Relaxed structures: Ta2Si

Biaxial strain was applied to Ta2Si in the (10-10) plane. Positive strain is tensile. The atoms and the rest of the lattice relaxed, so that the only stress is the imposed one.

Ta2Si (P-3m1), relaxed in rVV10 (VASP):
{"group": "P-3m1", "cell": {"a": 3.355, "c": 5.553}, "sites": [["Si", "1a", 0, 0, 0], ["Ta", "2d", "1/3", "2/3", 0.6928]]}

Ta2Si (P-3m1), relaxed in mBEEF (VASP):
{"group": "P-3m1", "cell": {"a": 3.281, "c": 5.445}, "sites": [["Si", "1a", 0, 0, 0], ["Ta", "2d", "1/3", "2/3", 0.6892]]}

Ta2Si (P-3m1), relaxed in r2SCAN+rVV10 (VASP):
{"group": "P-3m1", "cell": {"a": 3.337, "c": 5.433}, "sites": [["Si", "1a", 0, 0, 0], ["Ta", "2d", "1/3", "2/3", 0.6946]]}

Ta2Si (P-3m1), relaxed in HISS (our DFT code):
{"group": "P-3m1", "cell": {"a": 3.332, "c": 5.421}, "sites": [["Si", "1a", 0, 0, 0], ["Ta", "2d", "1/3", "2/3", 0.6987]]}

Ta2Si (P-3m1), relaxed in LDA (SIESTA):
{"group": "P-3m1", "cell": {"a": 3.268, "c": 5.433}, "sites": [["Si", "1a", 0, 0, 0], ["Ta", "2d", "1/3", "2/3", 0.6894]]}

Ta2Si (P-3m1), -1% biaxial strain in the (10-10) plane, relaxed in r2SCAN (our DFT code):
{"group": "C2/m", "cell": {"a": 5.885, "b": 3.31, "c": 5.376, "beta": 90.91}, "sites": [["Si", "2a", 0, 0, 0], ["Ta", "4i", 0.167, 0.5, 0.6961]]}

Ta2Si (P-3m1), -1% biaxial strain in the (10-10) plane, relaxed in PBEsol (our DFT code):
{"group": "C2/m", "cell": {"a": 5.799, "b": 3.258, "c": 5.432, "beta": 91.0}, "sites": [["Si", "2a", 0, 0, 0], ["Ta", "4i", 0.1672, 0.5, 0.6914]]}

Ta2Si (P-3m1), -1% biaxial strain in the (10-10) plane, relaxed in mBEEF (VASP):
{"group": "C2/m", "cell": {"a": 5.785, "b": 3.248, "c": 5.389, "beta": 90.95}, "sites": [["Si", "2a", 0, 0, 0], ["Ta", "4i", 0.1674, 0.5, 0.6905]]}

Ta2Si (P-3m1), -1% biaxial strain in the (10-10) plane, relaxed in r2SCAN+rVV10 (VASP):
{"group": "C2/m", "cell": {"a": 5.875, "b": 3.304, "c": 5.377, "beta": 90.92}, "sites": [["Si", "2a", 0, 0, 0], ["Ta", "4i", 0.167, 0.5, 0.6957]]}

Ta2Si (P-3m1), -1% biaxial strain in the (10-10) plane, relaxed in HSE06 (our DFT code):
{"group": "C2/m", "cell": {"a": 5.875, "b": 3.298, "c": 5.402, "beta": 90.97}, "sites": [["Si", "2a", 0, 0, 0], ["Ta", "4i", 0.1673, 0.5, 0.6969]]}

Ta2Si (P-3m1), -1% biaxial strain in the (10-10) plane, relaxed in HISS (our DFT code):
{"group": "C2/m", "cell": {"a": 5.874, "b": 3.298, "c": 5.366, "beta": 90.87}, "sites": [["Si", "2a", 0, 0, 0], ["Ta", "4i", 0.1671, 0.5, 0.6997]]}

Ta2Si (P-3m1), -2% biaxial strain in the (10-10) plane, relaxed in r2SCAN (our DFT code):
{"group": "C2/m", "cell": {"a": 5.977, "b": 3.276, "c": 5.322, "beta": 91.73}, "sites": [["Si", "2a", 0, 0, 0], ["Ta", "4i", 0.1675, 0.5, 0.697]]}

Ta2Si (P-3m1), -2% biaxial strain in the (10-10) plane, relaxed in PBEsol (our DFT code):
{"group": "C2/m", "cell": {"a": 5.892, "b": 3.225, "c": 5.377, "beta": 91.79}, "sites": [["Si", "2a", 0, 0, 0], ["Ta", "4i", 0.168, 0.5, 0.6926]]}

Ta2Si (P-3m1), -2% biaxial strain in the (10-10) plane, relaxed in mBEEF (VASP):
{"group": "C2/m", "cell": {"a": 5.881, "b": 3.215, "c": 5.335, "beta": 91.73}, "sites": [["Si", "2a", 0, 0, 0], ["Ta", "4i", 0.1684, 0.5, 0.6918]]}

Ta2Si (P-3m1), -2% biaxial strain in the (10-10) plane, relaxed in r2SCAN+rVV10 (VASP):
{"group": "C2/m", "cell": {"a": 5.967, "b": 3.271, "c": 5.323, "beta": 91.74}, "sites": [["Si", "2a", 0, 0, 0], ["Ta", "4i", 0.1675, 0.5, 0.6967]]}

Ta2Si (P-3m1), -2% biaxial strain in the (10-10) plane, relaxed in HSE06 (our DFT code):
{"group": "C2/m", "cell": {"a": 5.963, "b": 3.265, "c": 5.347, "beta": 91.64}, "sites": [["Si", "2a", 0, 0, 0], ["Ta", "4i", 0.168, 0.5, 0.6976]]}

Ta2Si (P-3m1), -2% biaxial strain in the (10-10) plane, relaxed in HISS (our DFT code):
{"group": "C2/m", "cell": {"a": 5.963, "b": 3.265, "c": 5.312, "beta": 91.61}, "sites": [["Si", "2a", 0, 0, 0], ["Ta", "4i", 0.1677, 0.5, 0.7]]}

Ta2Si (P-3m1), -3% biaxial strain in the (10-10) plane, relaxed in r2SCAN (our DFT code):
{"group": "C2/m", "cell": {"a": 6.061, "b": 3.243, "c": 5.268, "beta": 92.38}, "sites": [["Si", "2a", 0, 0, 0], ["Ta", "4i", 0.168, 0.5, 0.6976]]}

Ta2Si (P-3m1), -3% biaxial strain in the (10-10) plane, relaxed in PBEsol (our DFT code):
{"group": "C2/m", "cell": {"a": 5.982, "b": 3.192, "c": 5.322, "beta": 92.48}, "sites": [["Si", "2a", 0, 0, 0], ["Ta", "4i", 0.1689, 0.5, 0.6936]]}

Ta2Si (P-3m1), -3% biaxial strain in the (10-10) plane, relaxed in rVV10 (VASP):
{"group": "C2/m", "cell": {"a": 6.091, "b": 3.255, "c": 5.383, "beta": 92.43}, "sites": [["Si", "2a", 0, 0, 0], ["Ta", "4i", 0.1686, 0.5, 0.696]]}

Ta2Si (P-3m1), -3% biaxial strain in the (10-10) plane, relaxed in mBEEF (VASP):
{"group": "C2/m", "cell": {"a": 5.972, "b": 3.182, "c": 5.28, "beta": 92.4}, "sites": [["Si", "2a", 0, 0, 0], ["Ta", "4i", 0.1692, 0.5, 0.6928]]}

Ta2Si (P-3m1), -3% biaxial strain in the (10-10) plane, relaxed in r2SCAN+rVV10 (VASP):
{"group": "C2/m", "cell": {"a": 6.053, "b": 3.238, "c": 5.268, "beta": 92.41}, "sites": [["Si", "2a", 0, 0, 0], ["Ta", "4i", 0.168, 0.5, 0.6973]]}

Ta2Si (P-3m1), -3% biaxial strain in the (10-10) plane, relaxed in HSE06 (our DFT code):
{"group": "C2/m", "cell": {"a": 6.048, "b": 3.231, "c": 5.292, "beta": 92.32}, "sites": [["Si", "2a", 0, 0, 0], ["Ta", "4i", 0.1688, 0.5, 0.698]]}

Ta2Si (P-3m1), -3% biaxial strain in the (10-10) plane, relaxed in HISS (our DFT code):
{"group": "C2/m", "cell": {"a": 6.033, "b": 3.231, "c": 5.257, "beta": 92.19}, "sites": [["Si", "2a", 0, 0, 0], ["Ta", "4i", 0.1683, 0.5, 0.7002]]}

Ta2Si (P-3m1), -3% biaxial strain in the (10-10) plane, relaxed in LDA (SIESTA):
{"group": "C2/m", "cell": {"a": 5.936, "b": 3.17, "c": 5.268, "beta": 92.46}, "sites": [["Si", "2a", 0, 0, 0], ["Ta", "4i", 0.1689, 0.5, 0.6928]]}

Ta2Si (P-3m1), -3% biaxial strain in the (10-10) plane, other dimensions held, relaxed in r2SCAN (our DFT code):
{"group": "C2/m", "cell": {"a": 5.79, "b": 3.243, "c": 5.269, "beta": 90.0}, "sites": [["Si", "2a", 0, 0, 0], ["Ta", "4i", 0.1684, 0.5, 0.6959]]}

Ta2Si (P-3m1), -3% biaxial strain in the (10-10) plane, other dimensions held, relaxed in PBEsol (our DFT code):
{"group": "C2/m", "cell": {"a": 5.7, "b": 3.192, "c": 5.323, "beta": 90.0}, "sites": [["Si", "2a", 0, 0, 0], ["Ta", "4i", 0.1686, 0.5, 0.6916]]}

Ta2Si (P-3m1), -3% biaxial strain in the (10-10) plane, other dimensions held, relaxed in mBEEF (VASP):
{"group": "C2/m", "cell": {"a": 5.682, "b": 3.182, "c": 5.281, "beta": 90.0}, "sites": [["Si", "2a", 0, 0, 0], ["Ta", "4i", 0.1686, 0.5, 0.6908]]}

Ta2Si (P-3m1), -3% biaxial strain in the (10-10) plane, other dimensions held, relaxed in r2SCAN+rVV10 (VASP):
{"group": "C2/m", "cell": {"a": 5.781, "b": 3.238, "c": 5.269, "beta": 90.0}, "sites": [["Si", "2a", 0, 0, 0], ["Ta", "4i", 0.1684, 0.5, 0.6956]]}

Ta2Si (P-3m1), -3% biaxial strain in the (10-10) plane, other dimensions held, relaxed in HSE06 (our DFT code):
{"group": "C2/m", "cell": {"a": 5.77, "b": 3.231, "c": 5.293, "beta": 90.0}, "sites": [["Si", "2a", 0, 0, 0], ["Ta", "4i", 0.1687, 0.5, 0.6965]]}

Ta2Si (P-3m1), -3% biaxial strain in the (10-10) plane, other dimensions held, relaxed in HISS (our DFT code):
{"group": "C2/m", "cell": {"a": 5.77, "b": 3.231, "c": 5.259, "beta": 90.0}, "sites": [["Si", "2a", 0, 0, 0], ["Ta", "4i", 0.1684, 0.5, 0.6994]]}
